Relaxed structures: W5Ge4Si6

The amount of Bi in W5Ge4Si6 was varied, by putting it in place of one Ge atom (site 3 of 4) in cells of 30 and 15 atoms. In each cell the atoms and the lattice relaxed.

W5Ge4Si6 (I4mm), relaxed in HSE06:
{"group": "I4mm", "cell": {"a": 3.25, "c": 39.724}, "sites": [["Ge", "2a", 0, 0, 0.4669], ["Ge", "2a", 0, 0, 0.5341], ["Ge", "2a", 0, 0, 0.7322], ["Ge", "2a", 0, 0, 0.8665], ["Si", "2a", 0, 0, 0.0691], ["Si", "2a", 0, 0, 0.1335], ["Si", "2a", 0, 0, 0.2673], ["Si", "2a", 0, 0, 0.3316], ["Si", "2a", 0, 0, 0.6665], ["Si", "2a", 0, 0, 0.9322], ["W", "2a", 0, 0, 0.0005], ["W", "2a", 0, 0, 0.1988], ["W", "2a", 0, 0, 0.3999], ["W", "2a", 0, 0, 0.6012], ["W", "2a", 0, 0, 0.7994]]}

Bi substituting for Ge (site 3 of 4) in W5Ge4Si6 (I4mm), 12.5% Bi, relaxed in PBEsol:
30
Lattice="3.2619 3.2619 0 3.2618 -3.2618 0 -1.6309 -1.6309 -20.2654" pbc="T T T"
Ge 0 0 -18.989
Bi 3.262 0 -18.913
Si 1.631 -1.631 -17.295
Si 1.631 1.631 -17.295
W 0 0 -16.143
W 3.262 0 -16.06
Ge 1.631 -1.631 -14.716
Ge 1.631 1.631 -14.716
Si 0 0 -13.347
Si 3.262 0 -13.34
W 1.631 -1.631 -12.082
W 1.631 1.631 -12.082
Si 0 0 -10.784
Si 3.262 0 -10.781
Ge 1.631 -1.631 -9.402
Ge 1.631 1.631 -9.402
W 0 0 -8.075
W 3.262 0 -8.074
Si 1.631 -1.631 -6.782
Si 1.631 1.631 -6.779
Si 0 0 -5.478
Si 3.262 0 -5.478
W 1.631 -1.631 -4.192
W 1.631 1.631 -4.189
Si 0 0 -2.912
Si 3.262 0 -2.912
Ge 1.631 -1.631 -1.555
Ge 1.631 1.631 -1.515
W 0 0 -0.214
W 3.262 0 -0.214

Bi substituting for Ge (site 3 of 4) in W5Ge4Si6 (I4mm), 12.5% Bi, relaxed in r2SCAN:
30
Lattice="3.2761 3.2761 0 3.2761 -3.2761 0 -1.6381 -1.6381 -20.2374" pbc="T T T"
Ge 0 0 -18.976
Bi 3.276 0 -18.889
Si 1.638 -1.638 -17.265
Si 1.638 1.638 -17.265
W 0 0 -16.119
W 3.276 0 -16.037
Ge 1.638 -1.638 -14.697
Ge 1.638 1.638 -14.697
Si 0 0 -13.324
Si 3.276 0 -13.316
W 1.638 -1.638 -12.066
W 1.638 1.638 -12.066
Si 0 0 -10.771
Si 3.276 0 -10.768
Ge 1.638 -1.638 -9.384
Ge 1.638 1.638 -9.383
W 0 0 -8.064
W 3.276 0 -8.064
Si 1.638 -1.638 -6.775
Si 1.638 1.638 -6.772
Si 0 0 -5.469
Si 3.276 0 -5.469
W 1.638 -1.638 -4.188
W 1.638 1.638 -4.185
Si 0 0 -2.913
Si 3.276 0 -2.913
Ge 1.638 -1.638 -1.552
Ge 1.638 1.638 -1.511
W 0 0 -0.212
W 3.276 0 -0.212

Bi substituting for Ge (site 3 of 4) in W5Ge4Si6 (I4mm), 25% Bi, relaxed in PBEsol:
15
Lattice="0 -3.228 0 -3.228 0 0 1.614 -1.614 -21.8374" pbc="T T T"
Bi 0 -3.228 -20.644
Si -1.614 -1.614 -18.092
W 0 -3.228 -16.742
Ge -1.614 -1.614 -15.436
Si 0 -3.228 -14.054
W -1.614 -1.614 -12.75
Si 0 -3.228 -11.47
Ge -1.614 -1.614 -10.073
W 0 -3.228 -8.726
Si -1.614 -1.614 -7.42
Si 0 -3.228 -6.115
W -1.614 -1.614 -4.83
Si 0 -3.228 -3.514
Ge -1.614 -1.614 -2.1
W 0 -3.228 -0.896

Bi substituting for Ge (site 3 of 4) in W5Ge4Si6 (I4mm), 25% Bi, relaxed in r2SCAN:
15
Lattice="0 -3.2456 0 -3.2456 0 0 1.6228 -1.6228 -22.1947" pbc="T T T"
Bi 0 -3.246 -21.201
Si -1.623 -1.623 -18.15
W 0 -3.246 -16.857
Ge -1.623 -1.623 -15.555
Si 0 -3.246 -14.182
W -1.623 -1.623 -12.889
Si 0 -3.246 -11.615
Ge -1.623 -1.623 -10.209
W 0 -3.246 -8.876
Si -1.623 -1.623 -7.572
Si 0 -3.246 -6.265
W -1.623 -1.623 -4.989
Si 0 -3.246 -3.683
Ge -1.623 -1.623 -2.264
W 0 -3.246 -1.057

Bi substituting for Ge (site 3 of 4) in W5Ge4Si6 (I4mm), 25% Bi, relaxed in HSE06:
15
Lattice="0 -3.2368 0 -3.2368 0 0 1.6184 -1.6184 -22.0264" pbc="T T T"
Bi 0 -3.237 -20.969
Si -1.618 -1.618 -18.079
W 0 -3.237 -16.783
Ge -1.618 -1.618 -15.484
Si 0 -3.237 -14.111
W -1.618 -1.618 -12.819
Si 0 -3.237 -11.546
Ge -1.618 -1.618 -10.142
W 0 -3.237 -8.809
Si -1.618 -1.618 -7.508
Si 0 -3.237 -6.199
W -1.618 -1.618 -4.923
Si 0 -3.237 -3.619
Ge -1.618 -1.618 -2.2
W 0 -3.237 -0.994
